Orthorhombic TaNb5P6 from first principles

TaNb5P6 was modelled from TaNb5N6 (Pmm2; itself made from NbN by substitution) by replacing N by P.

Method
VASP relaxed the cell in PBEsol, with PBE PAW potentials (P, Nb_sv, Ta_pv), a 520 eV cutoff, Gaussian smearing of 0.1 eV. A copy was also relaxed with the machine-learned potential PET-OMAD-S.

Computing times, on virtual CPUs of a shared server
Method | k-points | One run
PBEsol (VASP) | 9×3×6 | 4.3 min on 2 CPUs
TPSS (VASP) | 9×3×6 | 16 min on 6 CPUs
PET-OMAD-S | n/a | under 1 s on 1 CPU
One run is the wall time to compute the 12-atom cell from scratch, at fixed geometry with those k-points, plus any analysis of its bands, orbitals and charges, which differs between methods.

The density of states is a broadened average over interpolated bands, and can be 20% or more from the value at the Fermi level itself. The formation energy's elemental references include orthorhombic P.

Structure
The crystal is orthorhombic, Pmm2 (No. 25), with a = 3.292 Å, b = 9.950 Å, c = 5.702 Å. Its sites are P 2g (0, 0.333, 0.667), 1a (0, 0, 0.667), 2h (1/2, 0.333, 0.167), 1c (1/2, 0, 0.167); Nb 2h (1/2, 0.167, 0.833), 2g (0, 0.167, 1/3), 1b (0, 1/2, 0.333); Ta 1d (1/2, 1/2, 0.834).

Properties
Property | Method and value
Formation energy (eV/atom) | PBEsol gives −1.080, PET-OMAD-S gives −1.083
Volume per atom (Å³) | PBEsol gives 15.57, PET-OMAD-S gives 15.52
Bulk modulus (GPa) | PET-OMAD-S gives 178
Density of states within 0.4 eV of E_F (states/eV per atom) | PBEsol gives 0.28

It has no band gap in PBEsol, and the states at the Fermi level are mainly Nb d.

Stability
At 0 K, PET-OMAD-S finds no imaginary vibration in a supercell of 24 atoms.